Relaxed structures: PbMgSn2Se4

In PbMgSn2Se4, every Se atom was replaced by S or Te. Each began in the structure of PbMgSn2Se4, and the atoms and the lattice relaxed within its symmetry.

PbMgSn2Se4 (Cmmm), relaxed in r2SCAN (VASP):
{"group": "Cmmm", "cell": {"a": 8.429, "b": 11.856, "c": 4.181}, "sites": [["Mg", "2b", 0, 0.5, 0], ["Pb", "2a", 0, 0, 0], ["Se", "4h", 0.2269, 0.5, 0.5], ["Se", "4i", 0, 0.2617, 0], ["Sn", "4f", 0.25, 0.25, 0.5]]}

PbMgSn2Se4 (Cmmm), relaxed in PBEsol (VASP):
{"group": "Cmmm", "cell": {"a": 8.34, "b": 11.747, "c": 4.147}, "sites": [["Mg", "2b", 0, 0.5, 0], ["Pb", "2a", 0, 0, 0], ["Se", "4h", 0.2276, 0.5, 0.5], ["Se", "4i", 0, 0.2611, 0], ["Sn", "4f", 0.25, 0.25, 0.5]]}

PbMgSn2Se4 (Cmmm), relaxed in WC (GPAW):
{"group": "Cmmm", "cell": {"a": 8.338, "b": 11.744, "c": 4.144}, "sites": [["Mg", "2b", 0, 0.5, 0], ["Pb", "2a", 0, 0, 0], ["Se", "4h", 0.2279, 0.5, 0.5], ["Se", "4i", 0, 0.2608, 0], ["Sn", "4f", 0.25, 0.25, 0.5]]}

PbMgSn2Se4 (Cmmm), relaxed in TM (VASP):
{"group": "Cmmm", "cell": {"a": 8.357, "b": 11.751, "c": 4.139}, "sites": [["Mg", "2b", 0, 0.5, 0], ["Pb", "2a", 0, 0, 0], ["Se", "4h", 0.2257, 0.5, 0.5], ["Se", "4i", 0, 0.2622, 0], ["Sn", "4f", 0.25, 0.25, 0.5]]}

PbMgSn2Se4 (Cmmm), relaxed in HSE06 (VASP):
{"group": "Cmmm", "cell": {"a": 8.404, "b": 11.843, "c": 4.175}, "sites": [["Mg", "2b", 0, 0.5, 0], ["Pb", "2a", 0, 0, 0], ["Se", "4h", 0.2272, 0.5, 0.5], ["Se", "4i", 0, 0.2613, 0], ["Sn", "4f", 0.25, 0.25, 0.5]]}

PbMgSn2Se4 (Cmmm), relaxed in HSEsol (VASP):
{"group": "Cmmm", "cell": {"a": 8.321, "b": 11.725, "c": 4.134}, "sites": [["Mg", "2b", 0, 0.5, 0], ["Pb", "2a", 0, 0, 0], ["Se", "4h", 0.2279, 0.5, 0.5], ["Se", "4i", 0, 0.2609, 0], ["Sn", "4f", 0.25, 0.25, 0.5]]}

PbMgSn2Se4 (Cmmm), relaxed in LDA (SIESTA):
{"group": "Cmmm", "cell": {"a": 8.329, "b": 11.729, "c": 4.141}, "sites": [["Mg", "2b", 0, 0.5, 0], ["Pb", "2a", 0, 0, 0], ["Se", "4h", 0.2271, 0.5, 0.5], ["Se", "4i", 0, 0.2614, 0], ["Sn", "4f", 0.25, 0.25, 0.5]]}

PbMgSn2S4 (Cmmm), relaxed in PBEsol (VASP):
{"group": "Cmmm", "cell": {"a": 8.054, "b": 11.31, "c": 3.975}, "sites": [["Mg", "2b", 0, 0.5, 0], ["Pb", "2a", 0, 0, 0], ["S", "4h", 0.2249, 0.5, 0.5], ["S", "4i", 0, 0.2621, 0], ["Sn", "4f", 0.25, 0.25, 0.5]]}

PbMgSn2S4 (Cmmm), relaxed in TM (VASP):
{"group": "Cmmm", "cell": {"a": 8.126, "b": 11.337, "c": 3.959}, "sites": [["Mg", "2b", 0, 0.5, 0], ["Pb", "2a", 0, 0, 0], ["S", "4h", 0.2225, 0.5, 0.5], ["S", "4i", 0, 0.2632, 0], ["Sn", "4f", 0.25, 0.25, 0.5]]}

PbMgSn2S4 (Cmmm), relaxed in HSE06 (VASP):
{"group": "Cmmm", "cell": {"a": 8.13, "b": 11.409, "c": 3.996}, "sites": [["Mg", "2b", 0, 0.5, 0], ["Pb", "2a", 0, 0, 0], ["S", "4h", 0.2243, 0.5, 0.5], ["S", "4i", 0, 0.262, 0], ["Sn", "4f", 0.25, 0.25, 0.5]]}

PbMgSn2S4 (Cmmm), relaxed in LDA (SIESTA):
{"group": "Cmmm", "cell": {"a": 8.024, "b": 11.281, "c": 3.972}, "sites": [["Mg", "2b", 0, 0.5, 0], ["Pb", "2a", 0, 0, 0], ["S", "4h", 0.2245, 0.5, 0.5], ["S", "4i", 0, 0.2625, 0], ["Sn", "4f", 0.25, 0.25, 0.5]]}

PbMgSn2Te4 (Cmmm), relaxed in PBEsol (VASP):
{"group": "Cmmm", "cell": {"a": 8.832, "b": 12.47, "c": 4.408}, "sites": [["Mg", "2b", 0, 0.5, 0], ["Pb", "2a", 0, 0, 0], ["Sn", "4f", 0.25, 0.25, 0.5], ["Te", "4h", 0.2317, 0.5, 0.5], ["Te", "4i", 0, 0.2593, 0]]}

PbMgSn2Te4 (Cmmm), relaxed in WC (GPAW):
{"group": "Cmmm", "cell": {"a": 8.823, "b": 12.457, "c": 4.403}, "sites": [["Mg", "2b", 0, 0.5, 0], ["Pb", "2a", 0, 0, 0], ["Sn", "4f", 0.25, 0.25, 0.5], ["Te", "4h", 0.2321, 0.5, 0.5], ["Te", "4i", 0, 0.2591, 0]]}

PbMgSn2Te4 (Cmmm), relaxed in TM (VASP):
{"group": "Cmmm", "cell": {"a": 8.837, "b": 12.457, "c": 4.401}, "sites": [["Mg", "2b", 0, 0.5, 0], ["Pb", "2a", 0, 0, 0], ["Sn", "4f", 0.25, 0.25, 0.5], ["Te", "4h", 0.2304, 0.5, 0.5], ["Te", "4i", 0, 0.2601, 0]]}

PbMgSn2Te4 (Cmmm), relaxed in LDA (SIESTA):
{"group": "Cmmm", "cell": {"a": 8.798, "b": 12.421, "c": 4.393}, "sites": [["Mg", "2b", 0, 0.5, 0], ["Pb", "2a", 0, 0, 0], ["Sn", "4f", 0.25, 0.25, 0.5], ["Te", "4h", 0.232, 0.5, 0.5], ["Te", "4i", 0, 0.2593, 0]]}

PbMgSn2S4 (Cmmm), held on the lattice of PbMgSn2Se4, relaxed in r2SCAN (VASP):
{"group": "Cmmm", "cell": {"a": 8.43, "b": 11.856, "c": 4.181}, "sites": [["Mg", "2b", 0, 0.5, 0], ["Pb", "2a", 0, 0, 0], ["S", "4h", 0.2265, 0.5, 0.5], ["S", "4i", 0, 0.2627, 0], ["Sn", "4f", 0.25, 0.25, 0.5]]}

PbMgSn2S4 (Cmmm), held on the lattice of PbMgSn2Se4, relaxed in PBEsol (VASP):
{"group": "Cmmm", "cell": {"a": 8.34, "b": 11.747, "c": 4.147}, "sites": [["Mg", "2b", 0, 0.5, 0], ["Pb", "2a", 0, 0, 0], ["S", "4h", 0.2275, 0.5, 0.5], ["S", "4i", 0, 0.2615, 0], ["Sn", "4f", 0.25, 0.25, 0.5]]}

PbMgSn2S4 (Cmmm), held on the lattice of PbMgSn2Se4, relaxed in TM (VASP):
{"group": "Cmmm", "cell": {"a": 8.358, "b": 11.75, "c": 4.138}, "sites": [["Mg", "2b", 0, 0.5, 0], ["Pb", "2a", 0, 0, 0], ["S", "4h", 0.2248, 0.5, 0.5], ["S", "4i", 0, 0.2631, 0], ["Sn", "4f", 0.25, 0.25, 0.5]]}

PbMgSn2S4 (Cmmm), held on the lattice of PbMgSn2Se4, relaxed in HSE06 (VASP):
{"group": "Cmmm", "cell": {"a": 8.405, "b": 11.843, "c": 4.174}, "sites": [["Mg", "2b", 0, 0.5, 0], ["Pb", "2a", 0, 0, 0], ["S", "4h", 0.2273, 0.5, 0.5], ["S", "4i", 0, 0.2632, 0], ["Sn", "4f", 0.25, 0.25, 0.5]]}

PbMgSn2S4 (Cmmm), held on the lattice of PbMgSn2Se4, relaxed in LDA (SIESTA):
{"group": "Cmmm", "cell": {"a": 8.329, "b": 11.73, "c": 4.141}, "sites": [["Mg", "2b", 0, 0.5, 0], ["Pb", "2a", 0, 0, 0], ["S", "4h", 0.2272, 0.5, 0.5], ["S", "4i", 0, 0.2615, 0], ["Sn", "4f", 0.25, 0.25, 0.5]]}
